Relaxed structures: ZrSe2Br2

One point defect at a time was put into ZrSe2Br2: Se vacancy (site 1 of 2); Se interstitial; Br interstitial. The perfect cell has 30 atoms. Its lattice was held, and the atoms relaxed.

ZrSe2Br2 (P-1), relaxed in r2SCAN+D3(BJ):
{"group": "P-1", "cell": {"a": 6.799, "b": 7.091, "c": 7.333, "alpha": 68.04, "beta": 68.12, "gamma": 61.36}, "sites": [["Br", "2i", 0.1763, 0.9844, 0.76], ["Br", "2i", 0.4051, 0.8587, 0.2403], ["Se", "2i", 0.0792, 0.583, 0.6766], ["Se", "2i", 0.2549, 0.4684, 0.1186], ["Zr", "2i", 0.1393, 0.2179, 0.001]]}

A neutral Se vacancy (site 1 of 2) in ZrSe2Br2 (P-1), 30-atom cell, relaxed in r2SCAN+D3(BJ):
29
Lattice="0.66 4.5666 -6.6235 0.6661 -7.8804 -6.5775 -9.5359 -1.6605 -6.5928" pbc="T T T"
Se -7.264 -6.446 -15.298
Br -8.441 -2.846 -14.779
Br -5.001 -3.853 -14.725
Zr -7.215 -8.175 -13.155
Zr -7.196 -4.68 -13.178
Zr -3.805 -1.991 -13.099
Se -8.625 -0.203 -12.482
Se -5.267 -6.428 -12.347
Br -6.006 2.331 -11.666
Br 0.81 -2.825 -11.609
Br -6.013 -2.74 -11.634
Br -2.546 -3.857 -11.526
Se -7.171 -6.414 -11.02
Se -3.775 -0.187 -11.034
Se -1.151 1.433 -8.747
Br -9.08 -2.146 -8.176
Br -2.342 -7.334 -8.125
Br -2.327 -2.209 -8.139
Br -5.683 -1.135 -8.122
Se -5.467 -4.78 -8.026
Se 0.38 -4.766 -7.362
Se -3.02 1.456 -7.368
Zr -1.073 -0.295 -6.591
Zr -1.062 3.21 -6.619
Zr -4.45 -2.992 -6.506
Se -2.536 -4.773 -5.744
Br 0.171 -2.129 -5.001
Br -3.219 -1.108 -4.937
Se -0.939 1.478 -4.488

A neutral Se vacancy (site 1 of 2) in ZrSe2Br2 (P-1), 30-atom cell, relaxed in rVV10:
29
Lattice="0.6657 4.593 -6.5524 0.6654 -7.9948 -6.5551 -9.6141 -1.7098 -6.549" pbc="T T T"
Se -7.326 -6.568 -15.254
Br -5.027 -3.953 -14.661
Br -8.506 -2.918 -14.707
Zr -7.282 -8.317 -13.079
Zr -7.251 -4.792 -13.093
Zr -3.841 -2.059 -13.006
Se -8.678 -0.266 -12.372
Se -5.289 -6.562 -12.271
Br 0.788 -2.897 -11.494
Br -6.081 -2.814 -11.529
Br -6.065 2.282 -11.539
Br -2.591 -3.969 -11.413
Se -7.228 -6.544 -10.901
Se -3.808 -0.249 -10.898
Se -1.154 1.431 -8.722
Br -2.356 -7.429 -8.127
Br -2.328 -2.267 -8.115
Br -9.133 -2.209 -8.146
Br -5.724 -1.168 -8.106
Se -5.537 -4.857 -8.022
Se 0.36 -4.836 -7.322
Se -3.066 1.454 -7.312
Zr -1.07 3.215 -6.552
Zr -4.483 -3.065 -6.475
Zr -1.09 -0.317 -6.535
Se -2.538 -4.862 -5.719
Br 0.163 -2.19 -4.931
Br -3.274 -1.141 -4.877
Se -0.955 1.464 -4.392

A neutral Se interstitial in ZrSe2Br2 (P-1), 30-atom cell, relaxed in r2SCAN+D3(BJ):
31
Lattice="0.66 4.5666 -6.6235 0.6661 -7.8804 -6.5775 -9.5359 -1.6605 -6.5928" pbc="T T T"
Se -7.258 -6.437 -15.272
Br -4.998 -3.899 -14.717
Br -8.418 -2.837 -14.701
Se -5.974 -0.501 -13.459
Zr -7.214 -4.708 -13.154
Zr -3.728 -1.988 -13.19
Zr -7.167 -8.157 -13.126
Se -5.273 -6.387 -12.255
Se -8.7 -0.252 -12.175
Br -5.948 2.423 -11.652
Br -2.508 -3.777 -11.616
Br -5.904 -2.836 -11.573
Br 0.828 -2.83 -11.578
Se -3.631 -0.177 -11.064
Se -7.224 -6.441 -10.998
Se -4.152 -5.035 -8.843
Se -6.229 -3.951 -8.824
Se -1.037 1.425 -8.674
Br -2.23 -7.465 -8.16
Br -2.275 -2.144 -8.214
Br -8.966 -2.21 -8.108
Br -5.539 -0.826 -8.059
Se 0.372 -4.798 -7.351
Se -2.979 1.467 -7.408
Zr -4.529 -3.125 -6.719
Zr -1.106 -0.328 -6.547
Zr -1.012 3.162 -6.548
Se -2.471 -4.745 -5.848
Br -3.28 -1.269 -5.074
Br 0.181 -2.15 -4.953
Se -1.182 1.422 -4.419

A neutral Se interstitial in ZrSe2Br2 (P-1), 30-atom cell, relaxed in rVV10:
31
Lattice="0.6657 4.593 -6.5524 0.6654 -7.9948 -6.5551 -9.6141 -1.7098 -6.549" pbc="T T T"
Se -7.31 -6.565 -15.25
Br -5.024 -3.997 -14.657
Br -8.478 -2.903 -14.633
Se -6.04 -0.576 -13.296
Zr -7.232 -8.299 -13.067
Zr -7.271 -4.83 -13.095
Zr -3.755 -2.061 -13.08
Se -5.295 -6.522 -12.19
Se -8.754 -0.309 -12.05
Br -2.526 -3.885 -11.504
Br -5.959 -2.939 -11.476
Br 0.814 -2.899 -11.478
Br -6.003 2.394 -11.517
Se -7.287 -6.576 -10.9
Se -3.646 -0.241 -10.902
Se -4.219 -5.101 -8.818
Se -6.349 -3.998 -8.764
Se -1.039 1.422 -8.65
Br -2.262 -7.566 -8.164
Br -2.269 -2.211 -8.171
Br -9.038 -2.26 -8.099
Br -5.57 -0.856 -8.05
Se -3.027 1.46 -7.358
Se 0.353 -4.876 -7.341
Zr -4.564 -3.194 -6.662
Zr -1.119 -0.349 -6.49
Zr -1.018 3.164 -6.487
Se -2.467 -4.834 -5.81
Br -3.322 -1.304 -4.997
Br 0.181 -2.217 -4.897
Se -1.212 1.408 -4.328

A neutral Br interstitial in ZrSe2Br2 (P-1), 30-atom cell, spin-polarized, relaxed in r2SCAN+D3(BJ):
31
Lattice="0.66 4.5666 -6.6235 0.6661 -7.8804 -6.5775 -9.5359 -1.6605 -6.5928" pbc="T T T"
Se -7.306 -6.468 -15.368
Br -5.028 -3.744 -14.799
Br -8.531 -3.038 -14.837
Se -5.668 -0.242 -13.745
Zr -7.184 -8.195 -13.194
Zr -7.146 -4.702 -13.235
Zr -3.752 -2.046 -13.098
Se -5.153 -6.489 -12.63
Se -8.613 -0.185 -12.561
Br -5.942 -2.903 -11.568
Br 0.843 -2.82 -11.598
Br -5.932 2.455 -11.585
Br -2.528 -3.856 -11.53
Se -6.915 -6.426 -11.108
Se -3.738 -0.194 -11.02
Br -8.155 -4.632 -9.046
Se -1.058 1.476 -8.765
Se -4.52 -4.807 -8.563
Br -2.327 -2.161 -8.185
Br -9.3 -1.858 -8.217
Br -5.773 -1.34 -8.229
Br -2.355 -7.387 -8.145
Se -3.011 1.472 -7.464
Se 0.419 -4.76 -7.326
Zr -1.06 -0.281 -6.668
Zr -1.06 3.235 -6.638
Zr -4.403 -2.967 -6.517
Se -2.486 -4.782 -5.7
Br 0.134 -2.142 -5.134
Br -3.217 -1.108 -4.997
Se -0.923 1.472 -4.544

A neutral Br interstitial in ZrSe2Br2 (P-1), 30-atom cell, spin-polarized, relaxed in rVV10:
31
Lattice="0.6657 4.593 -6.5524 0.6654 -7.9948 -6.5551 -9.6141 -1.7098 -6.549" pbc="T T T"
Se -7.358 -6.602 -15.33
Br -8.604 -3.137 -14.779
Br -5.042 -3.844 -14.726
Se -5.703 -0.294 -13.596
Zr -7.198 -4.817 -13.164
Zr -7.244 -8.335 -13.106
Zr -3.777 -2.12 -12.993
Se -5.174 -6.63 -12.56
Se -8.676 -0.254 -12.462
Br -6.02 -2.98 -11.462
Br 0.82 -2.894 -11.485
Br -2.568 -3.97 -11.407
Br -5.991 2.409 -11.438
Se -6.965 -6.527 -10.985
Se -3.753 -0.258 -10.862
Br -8.287 -4.738 -9.008
Se -1.062 1.481 -8.743
Se -4.554 -4.883 -8.561
Br -2.334 -2.22 -8.163
Br -9.342 -1.92 -8.182
Br -5.809 -1.374 -8.199
Br -2.358 -7.476 -8.144
Se -3.072 1.481 -7.419
Se 0.408 -4.843 -7.293
Zr -1.09 -0.295 -6.626
Zr -1.072 3.244 -6.573
Zr -4.424 -3.03 -6.471
Se -2.479 -4.869 -5.661
Br 0.093 -2.211 -5.12
Br -3.273 -1.129 -4.93
Se -0.95 1.458 -4.455
